Computed properties of LiAgGa2Se3Te (P1)

LiAgGa2Se3Te was derived from Cu2Al2Se3Te (C2) by replacing Cu by Li, then replacing 50% of the Li by Ag in an ordered pattern, then replacing Al by Ga.

Method
We optimised the atoms and lattice with plane-wave r2SCAN in our DFT code. We then ran the hybrid HSE06 (VASP) on the result. For comparison we relaxed it with PBEsol (our DFT code).

Computing times, on virtual CPUs of a shared AMD EPYC server
Method | k-points | One run
r2SCAN (our DFT code) | 5×5×5 | 2.8 min on 1 CPU
PBEsol (our DFT code) | 5×5×5 | 2.1 min on 1 CPU
r2SCAN+SOC (our DFT code) | 5×5×5 | 5.3 min on 2 CPUs
PBE0 (VASP) | 3×3×3 | not given
HSE06 (VASP) | 3×3×3 | not given
One run is the wall time to compute the 8-atom cell from scratch, at fixed geometry with those k-points, plus any analysis of its bands, orbitals and charges, which differs between methods.

Spin-orbit coupling is left out of the properties listed below, though the crystal holds Te.

Structure
The crystal is triclinic (P1). Its primitive cell in extended XYZ format, in Å:
8
Lattice="6.3054 -3.0102 -0.1829 6.2901 2.9775 -0.1684 -2.6987 0.0201 5.4972" pbc="T T T"
Ga 6.874 0.123 1.897
Ga 3.052 0.125 3.242
Ag -0.679 0.037 4.75
Li 10.498 -0.093 0.407
Se 4.952 1.456 2.537
Se 7.562 -1.373 3.687
Se 2.446 -1.421 1.464
Te 6.237 -1.354 -0.154

Properties
Property | r2SCAN | HSE06 | PBEsol
Band gap (eV) | 1.68 | 2.18 | 1.15
Formation energy (eV/atom) | −0.729 | n/a | −0.583
Volume per atom (Å³) | 25.56 | n/a | 24.94
Mean static permittivity | 9.6 | n/a | n/a
Bulk modulus (GPa) | n/a | n/a | 44
Harmonic-mean electron mass (m_e) | 0.172 | n/a | 0.131

In r2SCAN the gap is direct. PBE0 typically makes a semiconductor's gap 0.5 eV too wide. The hybrid PBE0 in the program VASP disagrees on the band gap, giving 2.80 eV.

Stability
At 0 K, r2SCAN finds no imaginary vibration at the zone centre.